Relaxed structures: Sn5Ge2Si5

In Sn5Ge2Si5, one Sn atom in 10 (next to 1 Ge and 3 Sn) was replaced by Ga, Pb or Bi. All runs used one cell of 24 atoms, in which the atoms and the lattice relaxed.

Sn5Ge2Si5 (Pm), relaxed in PBEsol:
{"group": "Pm", "cell": {"a": 7.29, "b": 4.169, "c": 10.338, "beta": 90.18}, "sites": [["Ge", "1a", 0.3372, 0, 0.8151], ["Ge", "1b", 0.1676, 0.5, 0.4293], ["Si", "1a", 0.6668, 0, 0.4029], ["Si", "1a", 0.6674, 0, 0.1751], ["Si", "1a", 0.9901, 0, 0.7626], ["Si", "1b", 0.5106, 0.5, 0.7509], ["Si", "1b", 0.8283, 0.5, 0.8268], ["Sn", "1a", 0.3513, 0, 0.071], ["Sn", "1a", 0.9881, 0, 0.5103], ["Sn", "1b", 0.1643, 0.5, 0.1783], ["Sn", "1b", 0.5106, 0.5, 0.4996], ["Sn", "1b", 0.8175, 0.5, 0.0781]]}

Ga substituting for Sn (next to 1 Ge and 3 Sn) in Sn5Ge2Si5 (Pm), 1 in 10, relaxed in r2SCAN:
24
Lattice="0 -8.2805 0 7.243 -4.1403 0.0131 0.0183 4.1403 10.357" pbc="T T T"
Sn 4.751 -8.135 0.796
Sn 1.311 -6.21 0.828
Sn 4.751 -4.285 0.796
Sn 1.229 -2.07 0.837
Sn 6.009 -10.351 1.848
Si 2.416 -8.295 1.824
Si 2.416 -4.126 1.824
Ga 6.115 -6.21 1.88
Si 2.418 -4.152 4.178
Si 2.418 0.012 4.178
Ge 6.039 -6.21 4.285
Ge 6.046 -2.07 4.432
Sn 3.599 -6.21 5.179
Sn 3.558 -2.07 5.171
Sn 0.07 -4.107 5.26
Sn 0.07 -0.033 5.26
Si 3.58 -6.21 7.791
Si 3.573 -2.07 7.772
Si 0.066 -4.139 7.874
Si 0.066 -0.001 7.874
Ge 4.818 -4.134 8.506
Ge 4.818 -0.006 8.506
Si 1.247 -2.07 8.578
Si 1.247 2.07 8.58

Ga substituting for Sn (next to 1 Ge and 3 Sn) in Sn5Ge2Si5 (Pm), 1 in 10, relaxed in PBEsol:
24
Lattice="0 -8.2576 0 7.219 -4.1288 0.0131 0.0183 4.1288 10.3298" pbc="T T T"
Sn 4.739 -8.093 0.784
Sn 1.294 -6.193 0.824
Sn 4.739 -4.293 0.784
Sn 1.24 -2.064 0.824
Sn 5.967 -10.322 1.84
Si 2.41 -8.268 1.816
Si 2.41 -4.119 1.816
Ga 6.115 -6.193 1.884
Si 2.41 -4.142 4.164
Si 2.41 0.013 4.164
Ge 6.018 -6.193 4.283
Ge 6.024 -2.064 4.423
Sn 3.581 -6.193 5.173
Sn 3.539 -2.064 5.162
Sn 0.074 -4.096 5.255
Sn 0.074 -0.032 5.255
Si 3.567 -6.193 7.777
Si 3.557 -2.064 7.755
Si 0.068 -4.128 7.861
Si 0.068 -0.001 7.861
Ge 4.802 -4.121 8.473
Ge 4.802 -0.008 8.473
Si 1.241 -2.064 8.554
Si 1.243 2.064 8.551

Pb substituting for Sn (next to 1 Ge and 3 Sn) in Sn5Ge2Si5 (Pm), 1 in 10, relaxed in r2SCAN:
24
Lattice="0 -8.3851 0 7.3342 -4.1926 0.013 0.0184 4.1926 10.3883" pbc="T T T"
Sn 4.742 -8.411 0.741
Sn 4.742 -4.167 0.741
Sn 1.339 -6.289 0.816
Sn 1.376 -2.096 0.811
Si 2.442 -8.382 1.825
Si 2.442 -4.196 1.825
Sn 6.135 -10.481 1.854
Pb 6.14 -6.289 1.869
Si 2.451 -4.19 4.19
Si 2.451 -0.002 4.19
Ge 6.115 -6.289 4.525
Ge 6.113 -2.096 4.458
Sn 3.595 -6.289 5.188
Sn 3.606 -2.096 5.188
Sn 0.095 -4.202 5.3
Sn 0.095 0.01 5.3
Si 3.599 -6.289 7.791
Si 3.606 -2.096 7.8
Si 0.085 -4.197 7.919
Si 0.085 0.005 7.919
Ge 4.869 -4.197 8.481
Ge 4.869 0.004 8.481
Si 1.274 -2.096 8.593
Si 1.278 2.096 8.598

Pb substituting for Sn (next to 1 Ge and 3 Sn) in Sn5Ge2Si5 (Pm), 1 in 10, relaxed in PBEsol:
24
Lattice="0 -8.3342 0 7.3103 -4.1671 0.0164 0.0231 4.1671 10.3768" pbc="T T T"
Sn 4.722 -8.357 0.719
Sn 4.722 -4.144 0.719
Sn 1.333 -6.251 0.802
Sn 1.381 -2.084 0.797
Si 2.434 -8.327 1.826
Si 2.434 -4.174 1.826
Sn 6.113 -10.418 1.864
Pb 6.127 -6.251 1.888
Si 2.444 -4.164 4.183
Si 2.444 -0.003 4.183
Ge 6.094 -6.251 4.54
Ge 6.092 -2.084 4.465
Sn 3.574 -6.251 5.194
Sn 3.588 -2.084 5.194
Sn 0.107 -4.179 5.311
Sn 0.107 0.012 5.311
Si 3.582 -6.251 7.788
Si 3.59 -2.084 7.796
Si 0.095 -4.172 7.921
Si 0.095 0.005 7.921
Ge 4.859 -4.172 8.451
Ge 4.859 0.005 8.451
Si 1.276 -2.084 8.576
Si 1.281 2.084 8.584

Bi substituting for Sn (next to 1 Ge and 3 Sn) in Sn5Ge2Si5 (Pm), 1 in 10, relaxed in r2SCAN:
24
Lattice="0 -8.4197 0 7.3521 -4.2099 0.0094 0.0134 4.2099 10.3723" pbc="T T T"
Sn 4.725 -8.52 0.701
Sn 4.725 -4.11 0.701
Sn 1.351 -6.315 0.789
Sn 1.427 -2.105 0.784
Si 2.436 -8.401 1.832
Bi 6.116 -6.315 1.84
Si 2.436 -4.228 1.832
Sn 6.176 -10.525 1.87
Si 2.458 -4.206 4.195
Si 2.458 -0.004 4.195
Ge 6.122 -2.105 4.476
Ge 6.133 -6.315 4.571
Sn 3.588 -6.315 5.195
Sn 3.605 -2.105 5.194
Sn 0.104 -4.232 5.307
Sn 0.104 0.022 5.307
Si 3.597 -6.315 7.804
Si 3.594 -2.105 7.801
Si 0.097 -4.209 7.924
Si 0.097 -0.001 7.924
Ge 4.876 -4.209 8.421
Ge 4.876 -0.001 8.421
Si 1.282 -2.105 8.552
Si 1.284 2.105 8.551

Bi substituting for Sn (next to 1 Ge and 3 Sn) in Sn5Ge2Si5 (Pm), 1 in 10, relaxed in PBEsol:
24
Lattice="0 -8.3896 0 7.3127 -4.1948 0.0091 0.0129 4.1948 10.3484" pbc="T T T"
Sn 4.7 -8.515 0.689
Sn 4.7 -4.069 0.689
Sn 1.362 -6.292 0.782
Sn 1.403 -2.097 0.78
Si 2.423 -8.378 1.826
Bi 6.057 -6.292 1.831
Si 2.423 -4.207 1.826
Sn 6.166 -10.487 1.884
Si 2.448 -4.19 4.181
Si 2.448 -0.005 4.181
Ge 6.09 -2.097 4.484
Ge 6.099 -6.292 4.557
Sn 3.563 -6.292 5.186
Sn 3.578 -2.097 5.188
Sn 0.112 -4.213 5.302
Sn 0.112 0.018 5.302
Si 3.576 -6.292 7.787
Si 3.573 -2.097 7.787
Si 0.096 -4.192 7.91
Si 0.096 -0.002 7.91
Ge 4.853 -4.195 8.39
Ge 4.853 0 8.39
Si 1.269 -2.097 8.532
Si 1.268 2.097 8.53
